Crystal record: Ba2Cd2Au4ZnAg (C222)

This crystal was built from BaMgAu2Ag (I-4m2) by replacing Mg by Cd, then replacing 50% of the Ag by Zn in an ordered pattern.

How was it computed?
The geometry is from PBEsol (our DFT code, 420 eV cutoff) under symmetry constraints. Values from the hybrid HSE06 (our DFT code) and the machine-learned potential MACE-MPA-0 follow a separate relaxation.

Computing times, on virtual CPUs of a shared AMD EPYC server
Method | k-points | One run
PBEsol (our DFT code) | 5×5×5 | 79 s on 1 CPU
r2SCAN (our DFT code) | 5×5×5 | 78 s on 1 CPU
OFR2 (VASP) | 5×5×5 | not given
HISS (our DFT code) | 5×5×5 | 64 s on 8 CPUs
HSE06 (our DFT code) | 5×5×5 | 58 s on 8 CPUs
MACE-MPA-0 | n/a | under 1 s on 1 CPU
One run is the wall time to compute the 10-atom cell from scratch, at fixed geometry with those k-points, plus any analysis of its bands, orbitals and charges, which differs between methods.

HSE06 tends to make a metal's bands too wide and its moments too large, so a GGA is often nearer to measurement. The density of states is a broadened average over interpolated bands, and can be 20% or more from the value at the Fermi level itself.

Where are the atoms?
The crystal is orthorhombic (C222). Its primitive cell in POSCAR format:
Ba2Cd2Au4ZnAg
1.0
4.4032 4.4032 0
4.3835 -4.3835 0
-2.2016 -2.2016 -6.1505
Cd Zn Ag Ba Au
2 1 1 2 4
Direct
0 0.25 0.5
0.5 0.75 0.5
0.5 0.25 0.5
0 0.75 0.5
0 0.9918 0
0.5 0.5082 0
0.5996 0.014 0.2246
0.125 0.486 0.2246
0.875 0.486 0.7754
0.4004 0.014 0.7754

What does the calculation predict?
Property | Method and value
Formation energy (eV/atom) | PBEsol gives −0.447, HSE06 gives −0.471, MACE-MPA-0 gives −0.475
Volume per atom (Å³) | PBEsol gives 23.74, HSE06 gives 25.24, MACE-MPA-0 gives 25.53
Bulk modulus (GPa) | PBEsol gives 64, HSE06 gives 52, MACE-MPA-0 gives 48
Density of states within 0.4 eV of E_F (states/eV per atom) | PBEsol gives 0.42, HSE06 gives 0.36
Shear modulus (GPa) | PBEsol gives 13, HSE06 gives 12, MACE-MPA-0 gives 15
Debye temperature from elasticity (K) | PBEsol gives 135, HSE06 gives 128, MACE-MPA-0 gives 143

It has no band gap in PBEsol. It has none in HISS or HSE06 either.

What is known of its stability?
At 0 K, PBEsol finds no imaginary vibration at the zone centre.